Relaxed structures: InGaAlP3

In InGaAlP3, every P atom was replaced by N, As or Sb. Each began in the structure of InGaAlP3, and the atoms and the lattice relaxed within its symmetry.

InGaAlAs3 (Cm), held on the lattice of InGaAlP3, relaxed in PBEsol (VASP):
{"group": "Cm", "cell": {"a": 13.105, "b": 3.949, "c": 5.597, "beta": 115.25}, "sites": [["Al", "2a", 0.498, 0.5, 0.9964], ["As", "2a", 0.1667, 0, 0.3895], ["As", "2a", 0.3421, 0.5, 0.1055], ["As", "2a", 0.491, 0, 0.754], ["Ga", "2a", 0.3353, 0, 0.3344], ["In", "2a", 0.1668, 0.5, 0.6701]]}
